Relaxed structures: ScZr3N

One point defect at a time was put into ScZr3N: Sc vacancy; Zr vacancy. The perfect cell has 35 atoms. Its lattice was held, and the atoms relaxed.

ScZr3N (Pm-3m), relaxed in r2SCAN:
{"group": "Pm-3m", "cell": {"a": 4.566}, "sites": [["N", "1b", 0.5, 0.5, 0.5], ["Sc", "1a", 0, 0, 0], ["Zr", "3c", 0, 0.5, 0.5]]}

ScZr3N (Pm-3m), relaxed in PBEsol:
{"group": "Pm-3m", "cell": {"a": 4.515}, "sites": [["N", "1b", 0.5, 0.5, 0.5], ["Sc", "1a", 0, 0, 0], ["Zr", "3c", 0, 0.5, 0.5]]}

A neutral Sc vacancy in ScZr3N (Pm-3m), 35-atom cell, relaxed in r2SCAN:
34
Lattice="4.5658 4.5658 -4.5658 9.1317 -4.5658 0 0 -9.1317 -4.5658" pbc="T T T"
N 11.437 -6.877 -6.878
N 6.82 -6.819 -6.872
Zr 9.135 -6.827 -6.88
Zr 6.861 -4.561 -6.863
Zr 11.447 -4.562 -6.87
N 6.819 -2.306 -6.877
Zr 11.386 -9.139 -6.845
Zr 4.558 -6.852 -6.822
Zr 4.561 -2.298 -6.838
Zr 6.861 -11.401 -4.57
Sc 4.588 -9.117 -4.568
Sc 9.133 -9.11 -4.579
Zr 2.288 -6.82 -4.574
Zr 6.87 -6.817 -4.569
Sc 9.146 -4.564 -4.587
Zr 2.283 -2.283 -4.566
Zr 6.827 -2.315 -4.563
Zr 11.409 -2.312 -4.558
Sc 4.564 -0.021 -4.552
Sc 9.11 -0.015 -4.563
Zr 6.836 2.27 -4.561
Sc 4.552 -4.568 -4.545
Zr 4.566 -6.849 -2.283
N 6.879 -6.825 -2.254
Zr 9.136 -6.834 -2.294
Zr 2.25 -4.569 -2.262
Zr 6.836 -4.57 -2.268
N 2.26 -2.254 -2.253
Zr 4.563 -2.305 -2.251
N 6.877 -2.313 -2.26
Zr 9.139 -2.28 -2.31
Zr 2.312 0.008 -2.287
Zr 6.849 0 -2.283
N 2.283 2.283 -2.283

A neutral Sc vacancy in ScZr3N (Pm-3m), 35-atom cell, relaxed in PBEsol:
34
Lattice="4.5145 4.5142 -4.5145 9.0292 -4.5148 -0.0005 0.0005 -9.0292 -4.5148" pbc="T T T"
Zr 11.265 -9.036 -6.777
N 6.753 -6.753 -6.788
Zr 9.033 -6.753 -6.808
N 11.303 -6.791 -6.792
Zr 6.774 -4.512 -6.797
Zr 11.323 -4.511 -6.792
Zr 4.512 -2.282 -6.77
N 6.753 -2.274 -6.791
Zr 4.509 -6.768 -6.75
Zr 6.796 -11.283 -4.518
Sc 4.537 -9.016 -4.519
Sc 9.034 -9.008 -4.528
Zr 2.254 -6.749 -4.521
Zr 6.791 -6.736 -4.519
Sc 4.502 -4.519 -4.493
Sc 9.042 -4.511 -4.537
Zr 2.257 -2.257 -4.515
Zr 6.753 -2.294 -4.511
Zr 11.29 -2.281 -4.509
Sc 4.51 -0.022 -4.502
Sc 9.007 -0.014 -4.511
Zr 6.748 2.253 -4.512
Zr 4.515 -6.772 -2.258
Zr 9.032 -6.748 -2.26
Zr 9.036 -2.262 -2.28
Zr 2.279 0.006 -2.252
Zr 6.772 0 -2.257
N 2.257 2.257 -2.257
N 6.792 -6.756 -2.239
Zr 2.221 -4.519 -2.238
Zr 6.77 -4.518 -2.232
Zr 4.511 -2.277 -2.222
N 6.791 -2.277 -2.242
N 2.242 -2.239 -2.238

A neutral Zr vacancy in ScZr3N (Pm-3m), 35-atom cell, relaxed in r2SCAN:
34
Lattice="4.5658 4.5658 -4.5658 9.1317 -4.5658 0 0 -9.1317 -4.5658" pbc="T T T"
Sc 4.576 -4.514 -9.089
Zr 6.872 -4.566 -6.855
N 6.979 -2.272 -6.865
Zr 11.412 -9.136 -6.823
N 6.804 -6.868 -6.85
Zr 9.054 -6.87 -6.84
N 11.285 -6.86 -6.833
Zr 4.557 -6.819 -6.848
Zr 11.392 -4.566 -6.842
Zr 6.823 -11.421 -4.556
Sc 4.559 -9.142 -4.552
Zr 2.301 -6.823 -4.583
Zr 6.849 -6.849 -4.566
Sc 9.139 -4.555 -4.58
Sc 4.591 -4.529 -4.597
Zr 6.874 -2.277 -4.576
Zr 11.429 -2.264 -4.568
Sc 4.556 -0.052 -4.609
Sc 9.132 0 -4.566
Zr 6.835 2.264 -4.563
Sc 9.107 -9.168 -4.535
Zr 2.264 -2.309 -4.549
Zr 9.141 -6.879 -2.284
Zr 4.644 -6.828 -2.291
N 6.894 -6.829 -2.282
Zr 2.286 -4.561 -2.309
Zr 6.889 -4.538 -2.287
N 2.288 -2.278 -2.272
Zr 4.564 -2.311 -2.307
N 6.849 -2.283 -2.283
Zr 9.133 -2.254 -2.259
N 11.41 -2.287 -2.294
Zr 2.283 0 -2.283
Zr 6.808 -0.028 -2.279

A neutral Zr vacancy in ScZr3N (Pm-3m), 35-atom cell, relaxed in PBEsol:
34
Lattice="4.5145 4.5142 -4.5145 9.0292 -4.5148 -0.0005 0.0005 -9.0292 -4.5148" pbc="T T T"
Sc 4.52 -4.475 -9.002
Zr 11.292 -9.023 -6.754
Zr 4.503 -6.755 -6.755
N 6.733 -6.78 -6.773
Zr 8.965 -6.78 -6.771
N 11.214 -6.777 -6.766
Zr 6.763 -4.501 -6.776
Zr 11.296 -4.529 -6.769
N 6.845 -2.254 -6.779
Zr 6.765 -11.288 -4.501
Sc 4.505 -9.037 -4.494
Sc 9.017 -9.044 -4.511
Zr 2.256 -6.751 -4.515
Zr 6.772 -6.772 -4.515
Sc 4.527 -4.501 -4.519
Sc 9.039 -4.507 -4.536
Zr 2.259 -2.279 -4.515
Zr 6.779 -2.256 -4.529
Zr 11.316 -2.245 -4.516
Sc 4.51 -0.04 -4.542
Sc 9.029 0 -4.515
Zr 6.743 2.244 -4.513
Zr 4.58 -6.765 -2.259
N 6.812 -6.765 -2.257
Zr 9.042 -6.789 -2.275
Zr 2.252 -4.521 -2.276
Zr 6.808 -4.497 -2.263
N 2.264 -2.257 -2.254
Zr 4.513 -2.283 -2.262
N 6.772 -2.258 -2.258
N 11.28 -2.259 -2.261
Zr 9.03 -2.232 -2.253
Zr 2.257 0 -2.257
Zr 6.736 -0.018 -2.253
